Computed properties of Hf5NbRu4 (P4/mmm)

The starting structure is a calculated one from the Alexandria database (agm006034039).

Our DFT code relaxed the cell in r2SCAN, with our DFT code's soft PAW datasets, plane waves to 500 eV, Gaussian smearing of 0.1 eV. That geometry also served for the hybrid HSE06 (our DFT code). A copy was also relaxed with PBEsol (our DFT code) and the machine-learned potential PET-OMAD-S.

Computing times, on virtual CPUs of a shared AMD EPYC server
Method | k-points | One run
r2SCAN (our DFT code) | 11×11×2 | 62 s on 2 CPUs
r2SCAN (VASP) | 11×11×2 | not given
PBEsol (our DFT code) | 11×11×2 | 66 s on 1 CPU
r2SCAN+rVV10 (our DFT code) | 11×11×2 | 57 s on 1 CPU
HSE06 (our DFT code) | 10×10×2 | 94 s on 8 CPUs
PET-OMAD-S | n/a | under 1 s on 1 CPU
One run is the wall time to compute the 10-atom cell from scratch, at fixed geometry with those k-points, plus any analysis of its bands, orbitals and charges, which differs between methods.

HSE06 tends to make a metal's bands too wide and its moments too large, so a GGA is often nearer to measurement. The density of states is a broadened average over interpolated bands, and can be 20% or more from the value at the Fermi level itself.

The crystal is tetragonal (P4/mmm). Its primitive cell in POSCAR format:
Hf5NbRu4
1.0
3.2338 0 0
0 3.2338 0
0 0 16.6939
Nb Ru Hf
1 4 5
Direct
0.5 0.5 0.5
0.5 0.5 0.0966
0.5 0.5 0.9034
0.5 0.5 0.2897
0.5 0.5 0.7103
0 0 0
0 0 0.194
0 0 0.806
0 0 0.387
0 0 0.613

At 0 K, PBEsol finds no imaginary vibration at the zone centre.

Formation energy (eV/atom): r2SCAN gives −0.670, PBEsol gives −0.591, PET-OMAD-S gives −0.600
Volume per atom (Å³): r2SCAN gives 17.46, PBEsol gives 17.07, PET-OMAD-S gives 17.06
Bulk modulus (GPa): PBEsol gives 193, PET-OMAD-S gives 171
Density of states at E_F (states/eV per atom): r2SCAN gives 0.43, HSE06 gives 0.35, PBEsol gives 0.46
Shear modulus (GPa): PBEsol gives 93, PET-OMAD-S gives 81
Debye temperature from elasticity (K): PBEsol gives 338, PET-OMAD-S gives 316
Highest phonon at Γ (cm⁻¹): PBEsol gives 216, PET-OMAD-S gives 217

It has no band gap in r2SCAN. It has none in HSE06 either.